Relaxed structures: ScZr4N4

In ScZr4N4, one Sc atom in 4 was replaced by Y or In. All runs used one cell of 36 atoms, in which the atoms and the lattice relaxed.

ScZr4N4 (I4/m), relaxed in HSE03:
{"group": "I4/m", "cell": {"a": 7.237, "c": 4.552}, "sites": [["N", "8h", 0.0994, 0.7018, 0], ["Sc", "2a", 0, 0, 0], ["Zr", "8h", 0.1109, 0.687, 0.5]]}

Y substituting for Sc in ScZr4N4 (I4/m), 1 in 4, relaxed in r2SCAN:
{"group": "I4/m", "cell": {"a": 10.334, "c": 9.142}, "sites": [["N", "8h", 0.1002, 0.8019, 0.5], ["N", "8h", 0.1031, 0.7936, 0], ["N", "16i", 0.0993, 0.3011, 0.2502], ["Sc", "2b", 0, 0, 0.5], ["Sc", "4d", 0, 0.5, 0.25], ["Y", "2a", 0, 0, 0], ["Zr", "8h", 0.1, 0.2878, 0.5], ["Zr", "8h", 0.1018, 0.2904, 0], ["Zr", "16i", 0.1011, 0.787, 0.2501]]}

Y substituting for Sc in ScZr4N4 (I4/m), 1 in 4, relaxed in PBEsol:
{"group": "I4/m", "cell": {"a": 10.25, "c": 9.079}, "sites": [["N", "8h", 0.1001, 0.8017, 0.5], ["N", "8h", 0.1028, 0.7938, 0], ["N", "16i", 0.0991, 0.301, 0.2501], ["Sc", "2b", 0, 0, 0.5], ["Sc", "4d", 0, 0.5, 0.25], ["Y", "2a", 0, 0, 0], ["Zr", "8h", 0.1, 0.2877, 0.5], ["Zr", "8h", 0.1019, 0.2903, 0], ["Zr", "16i", 0.1013, 0.787, 0.2501]]}

Y substituting for Sc in ScZr4N4 (I4/m), 1 in 4, relaxed in HSE06:
{"group": "I4/m", "cell": {"a": 10.289, "c": 9.1}, "sites": [["N", "8h", 0.1, 0.8023, 0.5], ["N", "8h", 0.1029, 0.794, 0], ["N", "16i", 0.0991, 0.3015, 0.2501], ["Sc", "2b", 0, 0, 0.5], ["Sc", "4d", 0, 0.5, 0.25], ["Y", "2a", 0, 0, 0], ["Zr", "8h", 0.1003, 0.2871, 0.5], ["Zr", "8h", 0.1021, 0.2895, 0], ["Zr", "16i", 0.1014, 0.7863, 0.2499]]}

Y substituting for Sc in ScZr4N4 (I4/m), 1 in 4, relaxed in HSE03:
{"group": "I4/m", "cell": {"a": 10.293, "c": 9.104}, "sites": [["N", "8h", 0.1, 0.8021, 0.5], ["N", "8h", 0.1029, 0.7938, 0], ["N", "16i", 0.0991, 0.3014, 0.2501], ["Sc", "2b", 0, 0, 0.5], ["Sc", "4d", 0, 0.5, 0.25], ["Y", "2a", 0, 0, 0], ["Zr", "8h", 0.1002, 0.2872, 0.5], ["Zr", "8h", 0.1021, 0.2897, 0], ["Zr", "16i", 0.1014, 0.7864, 0.2499]]}

In substituting for Sc in ScZr4N4 (I4/m), 1 in 4, relaxed in r2SCAN:
{"group": "I4/m", "cell": {"a": 10.322, "c": 9.147}, "sites": [["In", "2a", 0, 0, 0], ["N", "8h", 0.1016, 0.8022, 0.5], ["N", "8h", 0.106, 0.7792, 0], ["N", "16i", 0.0999, 0.3007, 0.2488], ["Sc", "2b", 0, 0, 0.5], ["Sc", "4d", 0, 0.5, 0.25], ["Zr", "8h", 0.0955, 0.2843, 0.5], ["Zr", "8h", 0.1041, 0.2909, 0], ["Zr", "16i", 0.1007, 0.7911, 0.2443]]}

In substituting for Sc in ScZr4N4 (I4/m), 1 in 4, relaxed in PBEsol:
{"group": "I4/m", "cell": {"a": 10.241, "c": 9.059}, "sites": [["In", "2a", 0, 0, 0], ["N", "8h", 0.1002, 0.8029, 0.5], ["N", "8h", 0.1047, 0.7868, 0], ["N", "16i", 0.0991, 0.3005, 0.249], ["Sc", "2b", 0, 0, 0.5], ["Sc", "4d", 0, 0.5, 0.25], ["Zr", "8h", 0.0969, 0.2854, 0.5], ["Zr", "8h", 0.1038, 0.2921, 0], ["Zr", "16i", 0.1014, 0.7892, 0.2454]]}

In substituting for Sc in ScZr4N4 (I4/m), 1 in 4, relaxed in HSE06:
{"group": "I4/m", "cell": {"a": 10.277, "c": 9.108}, "sites": [["In", "2a", 0, 0, 0], ["N", "8h", 0.1014, 0.8023, 0.5], ["N", "8h", 0.1058, 0.7786, 0], ["N", "16i", 0.0997, 0.3008, 0.2489], ["Sc", "2b", 0, 0, 0.5], ["Sc", "4d", 0, 0.5, 0.25], ["Zr", "8h", 0.0957, 0.2837, 0.5], ["Zr", "8h", 0.1045, 0.2906, 0], ["Zr", "16i", 0.101, 0.7909, 0.2439]]}

In substituting for Sc in ScZr4N4 (I4/m), 1 in 4, relaxed in HSE03:
{"group": "I4/m", "cell": {"a": 10.283, "c": 9.108}, "sites": [["In", "2a", 0, 0, 0], ["N", "8h", 0.1012, 0.8026, 0.5], ["N", "8h", 0.1057, 0.7799, 0], ["N", "16i", 0.0996, 0.3007, 0.2489], ["Sc", "2b", 0, 0, 0.5], ["Sc", "4d", 0, 0.5, 0.25], ["Zr", "8h", 0.0958, 0.2839, 0.5], ["Zr", "8h", 0.1044, 0.2907, 0], ["Zr", "16i", 0.1011, 0.7904, 0.2441]]}
